Relaxed structures: KTcO4

In KTcO4 at 3 GPa, every K atom was replaced by Na, Rb or Ag. Each began in the structure of KTcO4, and the atoms and the lattice relaxed at 3 GPa within its symmetry.

KTcO4 (I41/a), at 3 GPa, relaxed in r2SCAN:
{"group": "I4_1/a", "origin": 2, "cell": {"a": 5.494, "c": 12.226}, "sites": [["K", "4b", 0, 0.25, 0.625], ["O", "16f", 0.1281, 0.028, 0.2047], ["Tc", "4a", 0, 0.25, 0.125]]}

NaTcO4 (I41/a), at 3 GPa, relaxed in r2SCAN:
{"group": "I4_1/a", "origin": 2, "cell": {"a": 5.169, "c": 11.404}, "sites": [["Na", "4b", 0, 0.25, 0.625], ["O", "16f", 0.1397, 0.0132, 0.2092], ["Tc", "4a", 0, 0.25, 0.125]]}

NaTcO4 (I41/a), at 3 GPa, relaxed in PBE:
{"group": "I4_1/a", "origin": 2, "cell": {"a": 5.27, "c": 11.677}, "sites": [["Na", "4b", 0, 0.25, 0.625], ["O", "16f", 0.1333, 0.0139, 0.208], ["Tc", "4a", 0, 0.25, 0.125]]}

RbTcO4 (I41/a), at 3 GPa, relaxed in r2SCAN:
{"group": "I4_1/a", "origin": 2, "cell": {"a": 5.668, "c": 12.633}, "sites": [["O", "16f", 0.1223, 0.0346, 0.2025], ["Rb", "4b", 0, 0.25, 0.625], ["Tc", "4a", 0, 0.25, 0.125]]}

RbTcO4 (I41/a), at 3 GPa, relaxed in PBE:
{"group": "I4_1/a", "origin": 2, "cell": {"a": 5.727, "c": 13.016}, "sites": [["O", "16f", 0.114, 0.031, 0.2007], ["Rb", "4b", 0, 0.25, 0.625], ["Tc", "4a", 0, 0.25, 0.125]]}

AgTcO4 (I41/a), at 3 GPa, relaxed in r2SCAN:
{"group": "I4_1/a", "origin": 2, "cell": {"a": 5.199, "c": 11.417}, "sites": [["Ag", "4b", 0, 0.25, 0.625], ["O", "16f", 0.1419, 0.0143, 0.2095], ["Tc", "4a", 0, 0.25, 0.125]]}

AgTcO4 (I41/a), at 3 GPa, relaxed in PBE:
{"group": "I4_1/a", "origin": 2, "cell": {"a": 5.29, "c": 11.634}, "sites": [["Ag", "4a", 0, 0.25, 0.125], ["O", "16f", 0.1369, 0.0154, 0.7086], ["Tc", "4b", 0, 0.25, 0.625]]}
